Computed properties of La2ScPd4Sb3 (P-4m2)

The starting structure is a calculated one from the Alexandria database (agm004538236).

The geometry is from r2SCAN (our DFT code, 500 eV cutoff) under symmetry constraints. Values from PBEsol (our DFT code), the machine-learned potential PET-OMat-S and the hybrid HSE06 (our DFT code) follow a separate relaxation.

Computing times, on virtual CPUs of a shared AMD EPYC server
Method | k-points | One run
r2SCAN (our DFT code) | 8×8×3 | 90 s on 1 CPU
r2SCAN (VASP) | 8×8×3 | not given
PBEsol (our DFT code) | 8×8×3 | 56 s on 1 CPU
MGGAC (VASP) | 8×8×3 | not given
SCAN (VASP) | 8×8×3 | not given
HSE06 (our DFT code) | 8×8×3 | 56 s on 8 CPUs
PET-OMat-S | n/a | under 1 s on 1 CPU
One run is the wall time to compute the 10-atom cell from scratch, at fixed geometry with those k-points, plus any analysis of its bands, orbitals and charges, which differs between methods.

HSE06 tends to make a metal's bands too wide and its moments too large, so a GGA is often nearer to measurement. The density of states is a broadened average over interpolated bands, and can be 20% or more from the value at the Fermi level itself.

{"space_group": "P-4m2 (No. 115)", "abc_angstrom": [4.479, 4.479, 11.319], "angles": [90, 90, 90], "sites": [["Sc", "1a", 0, 0, 0], ["Pd", "1c", 0.5, 0.5, 0.5], ["Pd", "1d", 0, 0, 0.5], ["Pd", "2g", 0.5, 0, 0.1356], ["Sb", "1b", 0.5, 0.5, 0], ["Sb", "2g", 0.5, 0, 0.367], ["La", "2g", 0, 0.5, 0.2743]]}

Formation energy (eV/atom): r2SCAN gives −1.037, PBEsol gives −0.965, PET-OMat-S gives −0.949, HSE06 gives −1.175
Bulk modulus (GPa): PBEsol gives 100, PET-OMat-S gives 86, HSE06 gives 93
Density of states within 0.4 eV of E_F (states/eV per atom): r2SCAN gives 0.49, PBEsol gives 0.53, HSE06 gives 0.38
Shear modulus (GPa): PBEsol gives 25, PET-OMat-S gives 22, HSE06 gives 22

At 0 K, PBEsol finds no imaginary vibration at the zone centre.